Relaxed structures: InGaPAs

One point defect at a time was put into InGaPAs: Ga vacancy; Ga-on-In antisite; As-on-In antisite. The perfect cell has 36 atoms. Its lattice was held, and the atoms relaxed.

A neutral Ga vacancy in InGaPAs (P3m1), 36-atom cell, spin-polarized, relaxed in PBE (VASP):
{"group": "R3m", "cell": {"a": 12.387, "c": 20.389}, "sites": [["As", "9b", 0.2183, 0.1091, 0.076], ["As", "9b", 0.221, 0.1105, 0.7407], ["As", "9b", 0.2213, 0.1107, 0.4063], ["Ga", "3a", 0, 0, 0.4477], ["Ga", "3a", 0, 0, 0.7824], ["Ga", "18c", 0.0005, 0.3315, 0.1145], ["In", "9b", 0.21, 0.105, 0.2736], ["In", "9b", 0.2217, 0.4435, 0.6118], ["In", "9b", 0.222, 0.4441, 0.2757], ["P", "3a", 0, 0, 0.2144], ["P", "3a", 0, 0, 0.565], ["P", "3a", 0, 0, 0.8996], ["P", "18c", 0.0013, 0.3341, 0.8985]]}

A neutral As-on-In antisite in InGaPAs (P3m1), 36-atom cell, spin-polarized, relaxed in PBE (VASP):
{"group": "R3m", "cell": {"a": 12.387, "c": 20.389}, "sites": [["As", "3a", 0, 0, 0.1627], ["As", "3a", 0, 0, 0.2989], ["As", "3a", 0, 0, 0.6297], ["As", "3a", 0, 0, 0.9611], ["As", "18c", 0.0005, 0.3328, 0.2965], ["Ga", "9b", 0.1108, 0.2215, 0.3376], ["Ga", "9b", 0.1108, 0.5554, 0.3354], ["Ga", "9b", 0.1109, 0.2217, 0.0008], ["In", "3a", 0, 0, 0.4986], ["In", "3a", 0, 0, 0.8303], ["In", "18c", 0.0024, 0.3347, 0.8319], ["P", "9b", 0.1081, 0.2162, 0.1187], ["P", "9b", 0.1105, 0.5553, 0.1217], ["P", "9b", 0.1109, 0.5554, 0.4529]]}
